Relaxed structures: ZrTi4N5

The amount of O in ZrTi4N5 was varied, by putting it in place of one N atom (site 1 of 3) in cells of 20 and 10 atoms. In each cell the atoms and the lattice relaxed.

ZrTi4N5 (Immm), relaxed in r2SCAN (VASP):
{"group": "Immm", "cell": {"a": 3.051, "b": 4.336, "c": 15.26}, "sites": [["N", "2d", 0, 0.5, 0], ["N", "4j", 0, 0.5, 0.2001], ["N", "4j", 0, 0.5, 0.3936], ["Ti", "4i", 0, 0, 0.2024], ["Ti", "4i", 0, 0, 0.3958], ["Zr", "2a", 0, 0, 0]]}

O substituting for N (site 1 of 3) in ZrTi4N5 (Immm), 10% O, relaxed in r2SCAN (VASP):
20
Lattice="3.0516 4.35 0 3.0495 -4.3486 0 -1.5258 -2.175 -7.637" pbc="T T T"
Zr -1.507 -2.175 -7.6
Zr 1.506 -2.174 -7.6
N -0.001 -2.175 -6.013
N 3.05 -2.174 -6.006
Ti 0.022 0.025 -6.047
Ti 3.028 -0.024 -6.047
N 1.524 -4.349 -4.566
N 1.525 0 -4.589
Ti 1.521 -2.208 -4.547
Ti 4.579 -2.14 -4.547
Ti 0.074 0.002 -3.144
Ti 2.977 -0.001 -3.144
N 3.05 -2.174 -3.042
N 3.051 2.175 -3.037
Ti 1.527 -2.024 -1.585
N 1.525 0 -1.614
O 4.576 0.001 -1.621
Ti 1.524 2.025 -1.585
N 3.05 -2.174 -0.011
N 3.051 2.175 -0.024

O substituting for N (site 1 of 3) in ZrTi4N5 (Immm), 10% O, relaxed in PBEsol (VASP):
20
Lattice="3.0276 4.3163 0 3.0247 -4.3142 0 -1.5138 -2.1581 -7.5774" pbc="T T T"
Zr -1.498 -2.158 -7.543
Zr 1.496 -2.158 -7.543
N -0.001 -2.158 -5.961
N 3.025 -2.157 -5.953
Ti 0.018 0.021 -6.005
Ti 3.008 -0.02 -6.005
N 1.513 0.001 -4.555
N 1.512 -4.315 -4.531
Ti 1.51 -2.182 -4.508
Ti 4.541 -2.131 -4.508
Ti 0.068 0.003 -3.12
Ti 2.958 -0.002 -3.12
N 3.025 -2.157 -3.018
N 3.027 2.159 -3.013
Ti 1.516 -2.017 -1.569
N 1.513 0.001 -1.607
O 4.539 0.002 -1.618
Ti 1.511 2.018 -1.569
N 3.025 -2.157 -0.008
N 3.027 2.159 -0.021

O substituting for N (site 1 of 3) in ZrTi4N5 (Immm), 10% O, relaxed in PBE (SIESTA):
20
Lattice="3.063 4.3662 0 3.0605 -4.3645 0 -1.5315 -2.1831 -7.6655" pbc="T T T"
Zr -1.513 -2.183 -7.627
Zr 1.512 -2.183 -7.627
Ti 0.021 0.023 -6.072
Ti 3.041 -0.023 -6.072
N -0.001 -2.183 -6.032
N 3.061 -2.182 -6.024
N 1.53 -4.365 -4.583
Ti 1.527 -2.214 -4.562
Ti 4.595 -2.15 -4.562
N 1.531 0 -4.608
Ti 0.072 0.004 -3.159
Ti 2.99 -0.003 -3.159
N 3.061 -2.182 -3.052
N 3.062 2.184 -3.047
Ti 1.533 -2.033 -1.59
N 1.531 0 -1.622
O 4.593 0.001 -1.633
Ti 1.529 2.034 -1.59
N 3.061 -2.182 -0.01
N 3.062 2.184 -0.023

O substituting for N (site 1 of 3) in ZrTi4N5 (Immm), 20% O, relaxed in r2SCAN (VASP):
10
Lattice="-3.0427 0 0 0 4.3441 0 1.5214 -2.1721 -7.6508" pbc="T T T"
Zr -1.521 2.172 -7.593
Ti 0 0 -6.072
N 0 2.172 -6.013
N -1.521 0 -4.59
Ti -1.521 2.172 -4.543
Ti 0 0 -3.188
N 0 2.172 -3.043
O -1.521 0 -1.638
Ti -1.521 2.172 -1.569
N 0 2.172 -0.004

O substituting for N (site 1 of 3) in ZrTi4N5 (Immm), 20% O, relaxed in PBEsol (VASP):
10
Lattice="-3.0189 0 0 0 4.309 0 1.5094 -2.1545 -7.5904" pbc="T T T"
Zr -1.509 2.155 -7.539
Ti 0 0 -6.027
N 0 2.155 -5.962
N -1.509 0 -4.555
Ti -1.509 2.155 -4.505
Ti 0 0 -3.159
N 0 2.155 -3.019
O -1.509 0 -1.631
Ti -1.509 2.155 -1.554
N 0 2.155 -0.001

O substituting for N (site 1 of 3) in ZrTi4N5 (Immm), 20% O, relaxed in PBE (SIESTA):
10
Lattice="-3.0545 0 0 0 4.3594 0 1.5273 -2.1797 -7.6839" pbc="T T T"
Zr -1.527 2.18 -7.623
Ti 0 0 -6.1
N 0 2.18 -6.036
N -1.527 0 -4.611
Ti -1.527 2.18 -4.561
Ti 0 0 -3.205
N 0 2.18 -3.056
O -1.527 0 -1.65
Ti -1.527 2.18 -1.576
N 0 2.18 -0.002
